Computed properties of RbAgSe (P63/mmc)

This crystal was modelled from RbAgS (P63/mmc) by replacing S by Se.

Method
Structure relaxed by HSE06 in the program VASP. Also run on that structure: G0W0@HSE06 (VASP). Relaxed separately: r2SCAN (VASP).

Computing times, on virtual CPUs of a shared Intel Xeon server
Method | k-points | One run
HSE06 (VASP) | 5×5×3 | 7.2 min on 8 CPUs
r2SCAN (VASP) | 6×6×3 | 96 s on 1 CPU
SCAN (VASP) | 6×6×3 | 2.9 min on 1 CPU
MN15 (VASP) | 4×4×2 | 3.9 min on 2 CPUs
G0W0@HSE06 (VASP) | 3×3×1 | 5.7 min on 16 CPUs
evGW@r2SCAN (VASP) | 3×3×1 | 8.5 min on 16 CPUs
One run is the wall time to compute the 6-atom cell from scratch, at fixed geometry with those k-points, plus any analysis of its bands, orbitals and charges, which differs between methods. Semilocal runs correct the energies, forces and stresses of HSE06 (VASP) for a coarse k-mesh, and a single run's time leaves them out.

The G0W0@HSE06 gap is rough, as its basis and k-mesh aren't fully converged. A review of the runs doubts the band gap from PBEsol (Elk), as a threshold in the analysis may have set a very small gap to zero, or decided whether a gap counts as direct.

Structure
{"space_group": "P63/mmc (No. 194)", "abc_angstrom": [4.575, 4.575, 10.05], "angles": [90, 90, 120], "sites": [["Se", "2d", 0.6667, 0.3333, 0.25], ["Rb", "2a", 0, 0, 0], ["Ag", "2c", 0.3333, 0.6667, 0.25]]}

Stability
At 0 K, PBEsol in the program Quantum ESPRESSO finds no imaginary vibration at the zone centre, though GAM in the program VASP finds a vibration that is very soft or unstable.

Properties
Property | HSE06 | G0W0@HSE06 | r2SCAN
Band gap (eV) | 1.04 | 1.26 | 0.54
Formation energy (eV/atom) | −0.795 | n/a | −0.815
Volume per atom (Å³) | 30.36 | n/a | 29.71
Harmonic-mean electron mass (m_e) | n/a | n/a | 0.090
Harmonic-mean hole mass (m_e) | n/a | n/a | 0.17

In HSE06 the gap is direct; the valence edge is mainly Se p and Ag d; the conduction edge is mainly Ag s and Se s. evGW@r2SCAN tends to overestimate gaps. The self-consistent evGW@r2SCAN in the program VASP gives a band gap of 1.03 eV. MN15 typically makes a semiconductor's gap 1.1 eV too wide. The hybrid MN15 in the program VASP disagrees on the band gap, giving 2.28 eV. All-electron PBEsol in the program Elk disagrees on the band gap, giving 0.00 eV.